Relaxed structures: Y

Hydrostatic pressure was applied to Y. The atoms and the lattice relaxed at each pressure.

Y (P63/mmc), at 1.5 GPa, relaxed in PBE (VASP):
{"group": "P6_3/mmc", "cell": {"a": 3.609, "c": 5.618}, "sites": [["Y", "2c", "1/3", "2/3", 0.25]]}

Y (P63/mmc), at 3 GPa, relaxed in PBE (VASP):
{"group": "P6_3/mmc", "cell": {"a": 3.568, "c": 5.567}, "sites": [["Y", "2c", "1/3", "2/3", 0.25]]}

Y (P63/mmc), at 4.5 GPa, relaxed in PBE (VASP):
{"group": "P6_3/mmc", "cell": {"a": 3.529, "c": 5.52}, "sites": [["Y", "2c", "1/3", "2/3", 0.25]]}

Y (P63/mmc), at 6 GPa, relaxed in PBEsol (GPAW):
{"group": "P6_3/mmc", "cell": {"a": 3.439, "c": 5.403}, "sites": [["Y", "2c", "1/3", "2/3", 0.25]]}

Y (P63/mmc), at 6 GPa, relaxed in PBE (VASP):
{"group": "P6_3/mmc", "cell": {"a": 3.494, "c": 5.477}, "sites": [["Y", "2c", "1/3", "2/3", 0.25]]}
